Ta4Ti5 (I4/mmm)

Ta4Ti5 was derived from Ta4Nb5 (I4/mmm) by replacing Nb by Ti.

Our DFT code relaxed the cell in r2SCAN, with our DFT code's soft PAW datasets, plane waves to 500 eV, Gaussian smearing of 0.1 eV. A copy was also relaxed with the hybrid HSE06 (our DFT code), PBEsol (our DFT code) and the machine-learned potential PET-OMAD-S.

Computing times, on virtual CPUs of a shared AMD EPYC server
Method | k-points | One run
r2SCAN (our DFT code) | 9×9×9 | 66 s on 1 CPU
PBEsol (our DFT code) | 9×9×9 | 44 s on 1 CPU
SCAN (VASP) | 9×9×9 | not given
HSE06 (our DFT code) | 9×9×9 | 48 s on 16 CPUs
PET-OMAD-S | n/a | under 1 s on 1 CPU
One run is the wall time to compute the 9-atom cell from scratch, at fixed geometry with those k-points, plus any analysis of its bands, orbitals and charges, which differs between methods.

A machine-learned potential finds that this structure, once disturbed, distorts and gains at least 13 meV per atom. HSE06 tends to make a metal's bands too wide and its moments too large, so a GGA is often nearer to measurement. The density of states is a broadened average over interpolated bands, and can be 20% or more from the value at the Fermi level itself.

data_Ta4Ti5
_symmetry_space_group_name_H-M 'I4/mmm'
_symmetry_Int_Tables_number 139
_cell_length_a 9.642
_cell_length_b 9.642
_cell_length_c 3.398
_cell_angle_alpha 90
_cell_angle_beta 90
_cell_angle_gamma 90
loop_
_atom_site_label
_atom_site_fract_x
_atom_site_fract_y
_atom_site_fract_z
Ti1 0 0 0
Ti2 0 0.3285 0
Ta1 0.3304 0.3304 0

Property | r2SCAN | HSE06 | PBEsol | PET-OMAD-S
Formation energy (eV/atom) | 0.107 | 0.148 | 0.083 | 0.073
Volume per atom (Å³) | 17.55 | 17.68 | 17.01 | 16.94
Density of states at E_F (states/eV per atom) | 1.80 | 1.38 | 1.87 | n/a
Highest phonon at Γ (cm⁻¹) | n/a | n/a | 209 | 218

It has no band gap in r2SCAN, and the states at the Fermi level are mainly Ti d and Ta d. It has none in HSE06 either.

At 0 K, r2SCAN finds a vibration that is very soft or unstable. In r2SCAN it is unstable against its elements.